Relaxed structures: AuZn

In AuZn, every Zn atom was replaced by Li or Cd. Each began in the structure of AuZn, and the atoms and the lattice relaxed within its symmetry.

AuZn (Pm-3m), relaxed in BLYP (VASP):
{"group": "Pm-3m", "cell": {"a": 3.276}, "sites": [["Au", "1a", 0, 0, 0], ["Zn", "1b", 0.5, 0.5, 0.5]]}

AuLi (Pm-3m), unstable to distortion according to a learned potential, relaxed in BLYP (VASP):
{"group": "Pm-3m", "cell": {"a": 3.21}, "sites": [["Au", "1a", 0, 0, 0], ["Li", "1b", 0.5, 0.5, 0.5]]}

AuLi (Pm-3m), unstable to distortion according to a learned potential, relaxed in PBE+D4 (CP2K):
{"group": "Pm-3m", "cell": {"a": 3.067}, "sites": [["Au", "1a", 0, 0, 0], ["Li", "1b", 0.5, 0.5, 0.5]]}

AuCd (Pm-3m), unstable to distortion according to a learned potential, relaxed in BLYP (VASP):
{"group": "Pm-3m", "cell": {"a": 3.493}, "sites": [["Au", "1a", 0, 0, 0], ["Cd", "1b", 0.5, 0.5, 0.5]]}

AuCd (Pm-3m), unstable to distortion according to a learned potential, relaxed in PBE+D4 (CP2K):
{"group": "Pm-3m", "cell": {"a": 3.34}, "sites": [["Au", "1a", 0, 0, 0], ["Cd", "1b", 0.5, 0.5, 0.5]]}

AuLi (Pm-3m), held on the lattice of AuZn, relaxed in PBEsol (GPAW):
{"group": "Pm-3m", "cell": {"a": 3.134}, "sites": [["Au", "1a", 0, 0, 0], ["Li", "1b", 0.5, 0.5, 0.5]]}

AuLi (Pm-3m), held on the lattice of AuZn, relaxed in BLYP (VASP):
{"group": "Pm-3m", "cell": {"a": 3.276}, "sites": [["Au", "1a", 0, 0, 0], ["Li", "1b", 0.5, 0.5, 0.5]]}

AuLi (Pm-3m), held on the lattice of AuZn, relaxed in r2SCAN (GPAW):
{"group": "Pm-3m", "cell": {"a": 3.158}, "sites": [["Au", "1a", 0, 0, 0], ["Li", "1b", 0.5, 0.5, 0.5]]}

AuLi (Pm-3m), held on the lattice of AuZn, relaxed in PBE+D4 (CP2K):
{"group": "Pm-3m", "cell": {"a": 3.145}, "sites": [["Au", "1a", 0, 0, 0], ["Li", "1b", 0.5, 0.5, 0.5]]}
